Relaxed structures from a DFT study of Sn on Ga's site in GaAs (F-43m)

They can include metastable forms, forms that only their symmetry keeps from distorting, and reference structures, such as a clean host or a free molecule. Many lattices were held, and may come from another functional.

A supercell with the defect (32 As, 31 Ga and 1 Sn atoms, charge +1), relaxed in r2SCAN:
64
Lattice="0 11.3437 0 -11.3437 0 0 0 0 11.3437" pbc="T T T"
Ga -5.672 0 0
Sn -0.001 -0.001 0.001
Ga -2.871 2.87 0.025
Ga -5.672 5.671 0.001
Ga -0.001 5.671 0
Ga -8.473 8.472 0.025
As -4.262 1.42 1.419
As -7.08 4.264 1.423
As -1.419 4.263 1.419
As -9.924 7.082 1.419
As -4.262 7.081 1.423
As -7.081 9.925 1.419
As -9.844 1.499 1.499
As -1.499 9.845 1.499
Ga -5.672 2.84 2.841
Ga -8.504 5.672 2.841
Ga -2.841 5.671 2.841
Ga -5.673 8.503 2.841
Ga -2.871 0.024 2.871
Ga -0.025 2.87 2.871
Ga -11.32 8.472 2.871
Ga -8.473 11.319 2.871
As -7.08 1.424 4.263
As -1.419 1.42 4.262
As -9.919 4.264 4.263
As -4.255 4.256 4.255
As -7.088 7.089 4.255
As -1.423 7.081 4.263
As -9.924 9.925 4.262
As -4.262 9.92 4.262
Ga -5.672 -0.001 5.672
Ga -0.001 0 5.672
Ga -8.504 2.84 5.673
Ga -2.841 2.84 5.672
Ga -5.672 5.671 5.672
Ga -0.001 5.671 5.672
Ga -8.504 8.502 5.672
Ga -2.841 8.503 5.673
As -9.924 1.42 7.081
As -4.262 1.424 7.08
As -7.088 4.256 7.088
As -1.423 4.263 7.08
As -9.919 7.081 7.08
As -4.255 7.089 7.088
As -7.08 9.92 7.08
As -1.419 9.925 7.081
Ga -8.473 0.024 8.473
Ga -5.673 2.84 8.504
Ga -11.32 2.87 8.473
Ga -8.504 5.671 8.504
Ga -2.841 5.672 8.504
Ga -5.672 8.502 8.504
Ga -0.025 8.472 8.473
Ga -2.871 11.319 8.473
As -1.499 1.499 9.845
As -9.844 9.845 9.844
As -7.081 1.42 9.924
As -9.924 4.263 9.924
As -4.262 4.264 9.919
As -7.08 7.081 9.919
As -1.419 7.082 9.924
As -4.262 9.925 9.924
Ga -8.473 2.87 11.32
Ga -2.871 8.472 11.32

A supercell with the defect (108 As, 107 Ga and 1 Sn atoms, charge +1), relaxed in r2SCAN:
216
Lattice="0 17.0155 0 -17.0155 0 0 0 0 17.0155" pbc="T T T"
Ga -11.33 0 0
Ga -5.685 0 0
Ga -8.507 2.84 0
Ga -2.875 2.875 0.025
Ga -5.682 5.682 0.003
Ga 0 5.685 0
Ga -14.176 8.508 0
Ga -8.508 8.508 0
Ga -2.839 8.508 0
Ga -11.334 11.334 0.003
Ga 0 11.331 0
Ga -14.14 14.14 0.025
Ga -8.508 14.176 0
Sn -0.002 17.013 0.002
As -9.922 1.419 1.419
As -4.267 1.419 1.42
As -12.747 4.269 1.424
As -7.092 4.256 1.419
As -1.42 4.267 1.42
As -15.596 7.093 1.419
As -9.923 7.093 1.42
As -4.257 7.092 1.419
As -12.759 9.923 1.419
As -7.094 9.922 1.421
As -1.42 9.922 1.42
As -15.596 12.748 1.42
As -4.27 12.746 1.426
As -9.923 12.758 1.419
As -12.748 15.596 1.42
As -7.094 15.596 1.42
As -15.514 1.501 1.498
As -1.504 15.512 1.504
Ga -8.508 0 2.839
Ga -11.335 2.838 2.837
Ga -5.681 2.843 2.843
Ga -14.178 5.68 2.837
Ga -8.508 5.674 2.838
Ga -2.843 5.681 2.843
Ga -11.341 8.508 2.838
Ga -5.675 8.508 2.838
Ga 0 8.508 2.839
Ga -14.172 11.334 2.844
Ga -8.508 11.341 2.838
Ga -2.838 11.334 2.838
Ga -11.334 14.172 2.844
Ga -5.681 14.178 2.838
Ga -2.877 0.025 2.877
Ga -0.025 2.875 2.875
Ga -16.99 14.139 2.877
Ga -14.14 16.99 2.875
As -12.747 1.424 4.268
As -7.093 1.418 4.257
As -1.42 1.42 4.267
As -15.592 4.268 4.268
As -9.924 4.256 4.256
As -4.257 4.256 4.256
As -12.76 7.091 4.256
As -7.091 7.09 4.256
As -1.419 7.092 4.257
As -15.597 9.923 4.257
As -9.926 9.925 4.256
As -4.257 9.923 4.257
As -1.426 12.746 4.27
As -12.759 12.759 4.257
As -7.092 12.759 4.257
As -15.596 15.595 4.267
As -9.923 15.597 4.257
As -4.27 15.59 4.27
Ga -5.682 0.003 5.682
Ga 0 0 5.685
Ga -14.178 2.838 5.68
Ga -8.508 2.839 5.674
Ga -2.844 2.844 5.681
Ga -11.342 5.674 5.673
Ga -5.675 5.675 5.675
Ga -0.003 5.682 5.682
Ga -14.177 8.508 5.674
Ga -8.508 8.508 5.673
Ga -2.838 8.508 5.675
Ga -17.013 11.333 5.682
Ga -11.341 11.341 5.675
Ga -5.674 11.342 5.674
Ga -14.172 14.172 5.681
Ga -8.508 14.177 5.675
Ga -2.838 14.177 5.681
Ga -11.334 17.013 5.682
As -15.596 1.419 7.093
As -9.922 1.42 7.093
As -4.257 1.418 7.093
As -12.759 4.256 7.091
As -7.091 4.255 7.091
As -1.419 4.256 7.092
As -15.596 7.093 7.093
As -9.926 7.09 7.09
As -4.256 7.09 7.091
As -12.761 9.925 7.091
As -7.091 9.925 7.091
As -1.421 9.921 7.094
As -15.597 12.758 7.093
As -9.926 12.76 7.091
As -4.257 12.758 7.092
As -12.759 15.597 7.092
As -7.094 15.595 7.094
As -1.42 15.596 7.094
Ga -14.176 0 8.507
Ga -8.508 0.001 8.508
Ga -2.839 0 8.508
Ga -11.34 2.839 8.507
Ga -5.674 2.839 8.508
Ga 0 2.84 8.507
Ga -14.177 5.675 8.507
Ga -8.507 5.674 8.507
Ga -2.838 5.674 8.508
Ga -11.342 8.508 8.507
Ga -5.673 8.508 8.508
Ga 0 8.508 8.508
Ga -14.177 11.341 8.508
Ga -8.508 11.342 8.508
Ga -2.838 11.341 8.508
Ga -11.341 14.177 8.508
Ga -5.675 14.177 8.508
Ga 0 14.176 8.508
As -12.758 1.419 9.922
As -7.093 1.42 9.922
As -1.419 1.419 9.922
As -15.597 4.257 9.922
As -9.925 4.255 9.925
As -4.256 4.256 9.924
As -12.76 7.091 9.925
As -7.09 7.09 9.926
As -1.42 7.093 9.923
As -15.596 9.922 9.922
As -9.926 9.925 9.926
As -4.256 9.925 9.926
As -12.76 12.759 9.924
As -7.091 12.76 9.926
As -1.419 12.758 9.923
As -15.596 15.596 9.922
As -9.923 15.595 9.923
As -4.257 15.597 9.923
Ga -11.333 0.004 11.333
Ga 0 0 11.33
Ga -14.171 2.845 11.333
Ga -8.507 2.839 11.34
Ga -2.837 2.838 11.335
Ga -17.012 5.682 11.333
Ga -11.34 5.676 11.34
Ga -5.673 5.674 11.342
Ga -14.177 8.509 11.34
Ga -8.507 8.508 11.342
Ga -2.838 8.508 11.341
Ga -11.342 11.343 11.342
Ga -5.675 11.341 11.341
Ga -0.003 11.334 11.334
Ga -14.178 14.179 11.335
Ga -8.508 14.177 11.341
Ga -2.843 14.172 11.334
Ga -5.682 17.013 11.334
As -15.595 1.421 12.747
As -4.268 1.424 12.747
As -1.424 4.269 12.747
As -15.591 12.747 12.747
As -12.747 15.592 12.747
As -1.42 15.596 12.748
As -9.922 1.419 12.758
As -12.758 4.257 12.758
As -7.091 4.256 12.759
As -15.597 7.093 12.758
As -9.925 7.091 12.76
As -4.256 7.091 12.76
As -12.759 9.924 12.759
As -7.091 9.925 12.761
As -1.419 9.923 12.759
As -9.924 12.759 12.76
As -4.257 12.759 12.759
As -7.092 15.597 12.759
Ga -14.139 0.028 14.139
Ga -16.987 2.876 14.139
Ga -0.025 14.14 14.14
Ga -2.875 16.99 14.14
Ga -8.507 0 14.176
Ga -11.333 2.845 14.171
Ga -5.68 2.838 14.178
Ga -14.171 5.683 14.171
Ga -8.507 5.675 14.177
Ga -2.837 5.681 14.178
Ga -11.34 8.509 14.177
Ga -5.674 8.508 14.177
Ga 0 8.508 14.176
Ga -14.178 11.336 14.178
Ga -8.508 11.341 14.177
Ga -2.844 11.334 14.172
Ga -11.335 14.179 14.178
Ga -5.681 14.172 14.172
As -1.498 1.501 15.514
As -15.514 15.517 15.514
As -12.746 1.421 15.595
As -7.093 1.419 15.596
As -15.595 4.269 15.595
As -9.922 4.257 15.597
As -4.268 4.268 15.591
As -12.758 7.093 15.597
As -7.093 7.093 15.596
As -1.419 7.093 15.596
As -15.596 9.922 15.596
As -9.922 9.922 15.596
As -4.257 9.923 15.597
As -12.747 12.747 15.592
As -1.42 12.748 15.596
As -7.093 12.758 15.597
As -9.922 15.596 15.596
As -4.267 15.595 15.596
Ga -14.139 2.876 16.987
Ga -11.333 5.682 17.012
Ga -5.682 11.333 17.013
Ga -2.877 14.139 16.99

A supercell with the defect (32 As, 31 Ga and 1 Sn atoms, charge +1), relaxed in HSE06 with r2SCAN's correction to the forces for the k-mesh:
64
Lattice="0 11.3332 0 -11.3332 0 0 0 0 11.3332" pbc="T T T"
Ga -5.667 0 0
Sn 0.001 0.001 -0.001
Ga -2.868 2.867 0.025
Ga -5.667 5.666 0.001
Ga 0 5.666 0
Ga -8.466 8.465 0.025
As -4.258 1.418 1.418
As -7.074 4.259 1.422
As -1.418 4.259 1.418
As -9.915 7.075 1.418
As -4.258 7.075 1.422
As -7.074 9.915 1.418
As -9.837 1.496 1.496
As -1.494 9.839 1.494
Ga -5.667 2.838 2.839
Ga -8.496 5.667 2.838
Ga -2.838 5.666 2.838
Ga -5.667 8.495 2.838
Ga -2.867 0.024 2.867
Ga -0.025 2.867 2.868
Ga -11.309 8.466 2.867
Ga -8.466 11.308 2.868
As -7.074 1.423 4.259
As -1.418 1.418 4.258
As -9.91 4.259 4.259
As -4.251 4.252 4.251
As -7.081 7.082 4.251
As -1.422 7.075 4.258
As -9.915 9.915 4.258
As -4.258 9.911 4.258
Ga -5.667 -0.001 5.667
Ga 0 0 5.667
Ga -8.496 2.837 5.668
Ga -2.839 2.838 5.667
Ga -5.667 5.666 5.667
Ga -0.001 5.666 5.667
Ga -8.496 8.495 5.666
Ga -2.838 8.495 5.667
As -9.915 1.418 7.075
As -4.258 1.423 7.074
As -7.082 4.252 7.082
As -1.422 4.259 7.074
As -9.91 7.075 7.074
As -4.251 7.082 7.081
As -7.074 9.911 7.074
As -1.418 9.916 7.074
Ga -8.466 0.024 8.466
Ga -5.668 2.837 8.496
Ga -11.31 2.867 8.466
Ga -8.496 5.666 8.496
Ga -2.838 5.667 8.496
Ga -5.667 8.495 8.495
Ga -0.025 8.465 8.466
Ga -2.868 11.308 8.466
As -1.496 1.496 9.838
As -9.837 9.838 9.837
As -7.075 1.418 9.915
As -9.915 4.259 9.915
As -4.259 4.259 9.91
As -7.074 7.075 9.91
As -1.418 7.075 9.915
As -4.259 9.915 9.915
Ga -8.466 2.867 11.31
Ga -2.867 8.466 11.309

A supercell with the defect (32 As, 31 Ga and 1 Sn atoms, charge +1), relaxed in PBEsol with r2SCAN's correction to the forces for the k-mesh:
64
Lattice="0 11.3667 0 -11.3667 0 0 0 0 11.3667" pbc="T T T"
Ga -5.684 0 0
Sn -0.001 -0.001 0.001
Ga -2.876 2.875 0.026
Ga -5.684 5.683 0
Ga -0.001 5.683 0
Ga -8.492 8.491 0.026
As -4.272 1.423 1.422
As -7.096 4.271 1.427
As -1.422 4.272 1.422
As -9.944 7.095 1.422
As -4.271 7.096 1.427
As -7.094 9.945 1.422
As -9.864 1.502 1.501
As -1.502 9.865 1.502
Ga -5.684 2.846 2.847
Ga -8.521 5.683 2.847
Ga -2.847 5.683 2.847
Ga -5.684 8.52 2.847
Ga -2.876 0.025 2.876
Ga -0.026 2.875 2.875
Ga -11.342 8.491 2.876
Ga -8.492 11.341 2.876
As -7.095 1.427 4.271
As -1.422 1.423 4.271
As -9.94 4.271 4.27
As -4.264 4.264 4.264
As -7.102 7.103 4.264
As -1.427 7.096 4.271
As -9.944 9.945 4.271
As -4.271 9.94 4.271
Ga -5.684 0 5.684
Ga -0.001 0 5.684
Ga -8.52 2.846 5.684
Ga -2.847 2.846 5.683
Ga -5.684 5.683 5.684
Ga 0 5.683 5.684
Ga -8.521 8.52 5.683
Ga -2.847 8.52 5.684
As -9.944 1.423 7.094
As -4.27 1.427 7.096
As -7.102 4.265 7.102
As -1.427 4.271 7.096
As -9.94 7.096 7.095
As -4.264 7.103 7.102
As -7.096 9.94 7.095
As -1.422 9.945 7.095
Ga -8.492 0.026 8.492
Ga -5.684 2.846 8.52
Ga -11.341 2.875 8.492
Ga -8.52 5.683 8.52
Ga -2.847 5.683 8.521
Ga -5.684 8.52 8.521
Ga -0.026 8.491 8.492
Ga -2.875 11.341 8.492
As -7.094 1.423 9.944
As -1.501 1.502 9.865
As -9.944 4.273 9.944
As -4.27 4.271 9.94
As -7.095 7.096 9.94
As -1.422 7.095 9.944
As -9.864 9.866 9.864
As -4.272 9.945 9.944
Ga -8.492 2.875 11.341
Ga -2.876 8.491 11.342
